Relaxed structures: La6RhSb2

In La6RhSb2, one Sb atom in 6 was replaced by Sn, Pb or Bi. All runs used one cell of 27 atoms, in which the atoms and the lattice relaxed.

La6RhSb2 (P31m), relaxed in PBEsol:
{"group": "P31m", "cell": {"a": 8.624, "c": 4.107}, "sites": [["La", "3c", 0, 0.4132, 0.0001], ["La", "3c", 0, 0.7582, 0.5001], ["Rh", "1a", 0, 0, 0.9988], ["Sb", "2b", "1/3", "2/3", 0.5002]]}

Sn substituting for Sb in La6RhSb2 (P31m), 1 in 6, relaxed in PBEsol:
{"group": "R3", "cell": {"a": 14.912, "c": 12.395}, "sites": [["La", "9b", 0.0566, 0.8619, 0.6666], ["La", "9b", 0.0588, 0.8621, 0.999], ["La", "9b", 0.0592, 0.8626, 0.3346], ["La", "9b", 0.1605, 0.4136, 0.4971], ["La", "9b", 0.1608, 0.4139, 0.1687], ["La", "9b", 0.1612, 0.4135, 0.8342], ["Rh", "9b", 0.0021, 0.3334, 0.9996], ["Sb", "3a", 0, 0, 0.4997], ["Sb", "3a", 0, 0, 0.8341], ["Sb", "9b", 0.0003, 0.6669, 0.1667], ["Sn", "3a", 0, 0, 0.1666]]}

Pb substituting for Sb in La6RhSb2 (P31m), 1 in 6, relaxed in PBEsol:
{"group": "R3", "cell": {"a": 14.937, "c": 12.396}, "sites": [["La", "9b", 0.0558, 0.8617, 0.6667], ["La", "9b", 0.0596, 0.8615, 0.9979], ["La", "9b", 0.0601, 0.862, 0.3356], ["La", "9b", 0.1597, 0.4117, 0.8342], ["La", "9b", 0.1609, 0.4143, 0.1692], ["La", "9b", 0.1612, 0.4138, 0.4965], ["Pb", "3a", 0, 0, 0.1665], ["Rh", "9b", 0.0024, 0.3334, 0.9995], ["Sb", "3a", 0, 0, 0.4991], ["Sb", "3a", 0, 0, 0.8349], ["Sb", "9b", 0.0003, 0.6662, 0.8334]]}

Bi substituting for Sb in La6RhSb2 (P31m), 1 in 6, relaxed in PBEsol:
{"group": "R3", "cell": {"a": 14.975, "c": 12.332}, "sites": [["Bi", "3a", 0, 0, 0.8333], ["La", "9b", 0.0568, 0.862, 0.3334], ["La", "9b", 0.0591, 0.8614, 0.0016], ["La", "9b", 0.0591, 0.8614, 0.6651], ["La", "9b", 0.1592, 0.4115, 0.5001], ["La", "9b", 0.1612, 0.4144, 0.8338], ["La", "9b", 0.162, 0.4141, 0.1663], ["Rh", "9b", 0.0002, 0.3334, 0.6662], ["Sb", "3a", 0, 0, 0.166], ["Sb", "3a", 0, 0, 0.501], ["Sb", "9b", 0.0003, 0.6673, 0.8334]]}
